Computed properties of SrHfSbBi (R3m)

The starting structure is that of NdBi (Fm-3m), with half of the Bi replaced by Sb and Nd replaced by equal parts of Sr and Hf in one ordered arrangement.

PBEsol: plane-wave DFT (VASP), gave the structure
PET-MAD-S 1.6: machine-learned potential, relaxed for itself

Computing times, on virtual CPUs of a shared server
Method | k-points | One run
PBEsol (VASP) | 9×9×9 | 2 min on 1 CPU
PET-MAD-S 1.6 | n/a | under 1 s on 1 CPU
One run is the wall time to compute the 4-atom cell from scratch, at fixed geometry with those k-points, plus any analysis of its bands, orbitals and charges, which differs between methods.

The density of states is a broadened average over interpolated bands, and can be 20% or more from the value at the Fermi level itself. The Fermi velocity is from interpolated bands, which at times puts it 10 to 20% too low.

Formation energy (eV/atom): PBEsol gives −0.636, PET-MAD-S 1.6 gives −0.809
Volume per atom (Å³): PBEsol gives 29.77, PET-MAD-S 1.6 gives 31.01
Bulk modulus (GPa): PET-MAD-S 1.6 gives 52
Density of states at E_F (states/eV per atom): PBEsol gives 0.24
Mean Fermi velocity (10⁵ m/s): PBEsol gives 6.1

It has no band gap in PBEsol.

At 0 K, PET-MAD-S 1.6 finds no imaginary vibration in a supercell of 16 atoms.

Trigonal, R3m (No. 160, hexagonal axes), with a = 4.254 Å, c = 22.800 Å
Sr 3a (0, 0, 0.7480)
Sb 3a (0, 0, 0.9876)
Hf 3a (0, 0, 0.2526)
Bi 3a (0, 0, 0.5118)